Relaxed structures: Ti4Ru3Cu

In Ti4Ru3Cu, every Cu atom was replaced by Al or Ag. Each began in the structure of Ti4Ru3Cu, and the atoms and the lattice relaxed within its symmetry.

Ti4Ru3Cu (Pmmm), relaxed in r2SCAN+D3(BJ)-ATM+SOC:
{"group": "Pmmm", "cell": {"a": 3.062, "b": 4.312, "c": 8.645}, "sites": [["Cu", "1h", 0.5, 0.5, 0.5], ["Ru", "1f", 0.5, 0.5, 0], ["Ru", "2s", 0.5, 0, 0.2515], ["Ti", "1a", 0, 0, 0], ["Ti", "1c", 0, 0, 0.5], ["Ti", "2r", 0, 0.5, 0.2498]]}

Ti4Ru3Al (Pmmm), relaxed in r2SCAN+D3(BJ)-ATM+SOC:
{"group": "Pmmm", "cell": {"a": 3.102, "b": 4.347, "c": 8.673}, "sites": [["Al", "1h", 0.5, 0.5, 0.5], ["Ru", "1f", 0.5, 0.5, 0], ["Ru", "2s", 0.5, 0, 0.2535], ["Ti", "1a", 0, 0, 0], ["Ti", "1c", 0, 0, 0.5], ["Ti", "2r", 0, 0.5, 0.241]]}

Ti4Ru3Ag (Pmmm), relaxed in PBEsol:
{"group": "Pmmm", "cell": {"a": 3.071, "b": 4.4, "c": 8.7}, "sites": [["Ag", "1h", 0.5, 0.5, 0.5], ["Ru", "1f", 0.5, 0.5, 0], ["Ru", "2s", 0.5, 0, 0.248], ["Ti", "1a", 0, 0, 0], ["Ti", "1c", 0, 0, 0.5], ["Ti", "2r", 0, 0.5, 0.238]]}

Ti4Ru3Ag (Pmmm), relaxed in r2SCAN+D3(BJ)-ATM+SOC:
{"group": "Pmmm", "cell": {"a": 3.084, "b": 4.418, "c": 8.748}, "sites": [["Ag", "1h", 0.5, 0.5, 0.5], ["Ru", "1f", 0.5, 0.5, 0], ["Ru", "2s", 0.5, 0, 0.2477], ["Ti", "1a", 0, 0, 0], ["Ti", "1c", 0, 0, 0.5], ["Ti", "2r", 0, 0.5, 0.2384]]}

Ti4Ru3Ag (Pmmm), held on the lattice of Ti4Ru3Cu, relaxed in r2SCAN:
{"group": "Pmmm", "cell": {"a": 3.069, "b": 4.323, "c": 8.667}, "sites": [["Ag", "1h", 0.5, 0.5, 0.5], ["Ru", "1f", 0.5, 0.5, 0], ["Ru", "2s", 0.5, 0, 0.2488], ["Ti", "1a", 0, 0, 0], ["Ti", "1c", 0, 0, 0.5], ["Ti", "2r", 0, 0.5, 0.2395]]}

Ti4Ru3Ag (Pmmm), held on the lattice of Ti4Ru3Cu, relaxed in PBEsol:
{"group": "Pmmm", "cell": {"a": 3.05, "b": 4.296, "c": 8.603}, "sites": [["Ag", "1h", 0.5, 0.5, 0.5], ["Ru", "1f", 0.5, 0.5, 0], ["Ru", "2s", 0.5, 0, 0.2491], ["Ti", "1a", 0, 0, 0], ["Ti", "1c", 0, 0, 0.5], ["Ti", "2r", 0, 0.5, 0.2393]]}

Ti4Ru3Ag (Pmmm), held on the lattice of Ti4Ru3Cu, relaxed in r2SCAN+D3(BJ)-ATM+SOC:
{"group": "Pmmm", "cell": {"a": 3.062, "b": 4.312, "c": 8.645}, "sites": [["Ag", "1h", 0.5, 0.5, 0.5], ["Ru", "1f", 0.5, 0.5, 0], ["Ru", "2s", 0.5, 0, 0.2489], ["Ti", "1a", 0, 0, 0], ["Ti", "1c", 0, 0, 0.5], ["Ti", "2r", 0, 0.5, 0.2397]]}
